Relaxed structures: TaS2

In TaS2, one Ta atom in 8 was replaced by Mg, Cd or Sn. All runs used one cell of 24 atoms, in which the atoms and the lattice relaxed.

Mg substituting for Ta in TaS2 (P63/mmc), 1 in 8, relaxed in r2SCAN+D3(BJ):
{"group": "P-6m2", "cell": {"a": 6.694, "c": 12.058}, "sites": [["Mg", "1a", 0, 0, 0], ["S", "2h", "1/3", "2/3", 0.3686], ["S", "2i", "2/3", "1/3", 0.1242], ["S", "6n", 0.1719, 0.3438, 0.1309], ["S", "6n", 0.3356, 0.1678, 0.3732], ["Ta", "1b", 0, 0, 0.5], ["Ta", "3j", 0.0165, 0.5083, 0], ["Ta", "3k", 0.0108, 0.5054, 0.5]]}

Mg substituting for Ta in TaS2 (P63/mmc), 1 in 8, relaxed in rVV10:
{"group": "P-6m2", "cell": {"a": 6.776, "c": 12.091}, "sites": [["Mg", "1a", 0, 0, 0], ["S", "2h", "1/3", "2/3", 0.3699], ["S", "2i", "2/3", "1/3", 0.1257], ["S", "6n", 0.1717, 0.3433, 0.1324], ["S", "6n", 0.3335, 0.1668, 0.3703], ["Ta", "1b", 0, 0, 0.5], ["Ta", "3j", 0.0164, 0.5082, 0], ["Ta", "3k", 0.0016, 0.5008, 0.5]]}

Mg substituting for Ta in TaS2 (P63/mmc), 1 in 8, relaxed in HSE06+D3(BJ):
{"group": "P-6m2", "cell": {"a": 6.616, "c": 11.554}, "sites": [["Mg", "1a", 0, 0, 0], ["S", "2h", "1/3", "2/3", 0.3624], ["S", "2i", "2/3", "1/3", 0.1291], ["S", "6n", 0.1714, 0.3428, 0.1363], ["S", "6n", 0.3365, 0.1683, 0.3681], ["Ta", "1b", 0, 0, 0.5], ["Ta", "3j", 0.0166, 0.5083, 0], ["Ta", "3k", 0.0123, 0.5062, 0.5]]}

Cd substituting for Ta in TaS2 (P63/mmc), 1 in 8, relaxed in r2SCAN+D3(BJ):
{"group": "P-6m2", "cell": {"a": 6.709, "c": 12.153}, "sites": [["Cd", "1a", 0, 0, 0], ["S", "2h", "1/3", "2/3", 0.377], ["S", "2i", "2/3", "1/3", 0.1232], ["S", "6n", 0.177, 0.3539, 0.1332], ["S", "6n", 0.3303, 0.1652, 0.3721], ["Ta", "1b", 0, 0, 0.5], ["Ta", "3j", 0.0181, 0.5091, 0], ["Ta", "3k", 0.5054, 0.0108, 0.5]]}

Cd substituting for Ta in TaS2 (P63/mmc), 1 in 8, relaxed in rVV10:
{"group": "P-6m2", "cell": {"a": 6.794, "c": 12.172}, "sites": [["Cd", "1a", 0, 0, 0], ["S", "2h", "1/3", "2/3", 0.3723], ["S", "2i", "2/3", "1/3", 0.1248], ["S", "6n", 0.1772, 0.3543, 0.1351], ["S", "6n", 0.3329, 0.1664, 0.3711], ["Ta", "1b", 0, 0, 0.5], ["Ta", "3j", 0.0177, 0.5088, 0], ["Ta", "3k", 0.5008, 0.0016, 0.5]]}

Cd substituting for Ta in TaS2 (P63/mmc), 1 in 8, relaxed in HSE06+D3(BJ):
{"group": "P-6m2", "cell": {"a": 6.627, "c": 11.668}, "sites": [["Cd", "1a", 0, 0, 0], ["S", "2h", "1/3", "2/3", 0.3727], ["S", "2i", "2/3", "1/3", 0.1279], ["S", "6n", 0.1769, 0.3539, 0.1388], ["S", "6n", 0.3294, 0.1647, 0.3666], ["Ta", "1b", 0, 0, 0.5], ["Ta", "3j", 0.0181, 0.5091, 0], ["Ta", "3k", 0.5062, 0.0124, 0.5]]}

Sn substituting for Ta in TaS2 (P63/mmc), 1 in 8, relaxed in r2SCAN+D3(BJ):
{"group": "P-6m2", "cell": {"a": 6.71, "c": 12.162}, "sites": [["S", "2h", "1/3", "2/3", 0.377], ["S", "2i", "2/3", "1/3", 0.1236], ["S", "6n", 0.1729, 0.3459, 0.132], ["S", "6n", 0.3303, 0.1651, 0.3722], ["Sn", "1a", 0, 0, 0], ["Ta", "1b", 0, 0, 0.5], ["Ta", "3j", 0.0152, 0.5076, 0], ["Ta", "3k", 0.5059, 0.0118, 0.5]]}

Sn substituting for Ta in TaS2 (P63/mmc), 1 in 8, relaxed in rVV10:
{"group": "P-6m2", "cell": {"a": 6.814, "c": 12.162}, "sites": [["S", "2h", "1/3", "2/3", 0.375], ["S", "2i", "2/3", "1/3", 0.1254], ["S", "6n", 0.1754, 0.3508, 0.1339], ["S", "6n", 0.3307, 0.1654, 0.3706], ["Sn", "1a", 0, 0, 0], ["Ta", "1b", 0, 0, 0.5], ["Ta", "3j", 0.0132, 0.5066, 0], ["Ta", "3k", 0.5051, 0.0102, 0.5]]}

Sn substituting for Ta in TaS2 (P63/mmc), 1 in 8, relaxed in HSE06+D3(BJ):
{"group": "P-6m2", "cell": {"a": 6.62, "c": 11.675}, "sites": [["S", "2h", "1/3", "2/3", 0.3727], ["S", "2i", "2/3", "1/3", 0.1285], ["S", "6n", 0.1722, 0.3444, 0.1376], ["S", "6n", 0.3289, 0.1645, 0.3666], ["Sn", "1a", 0, 0, 0], ["Ta", "1b", 0, 0, 0.5], ["Ta", "3j", 0.0157, 0.5079, 0], ["Ta", "3k", 0.5069, 0.0138, 0.5]]}
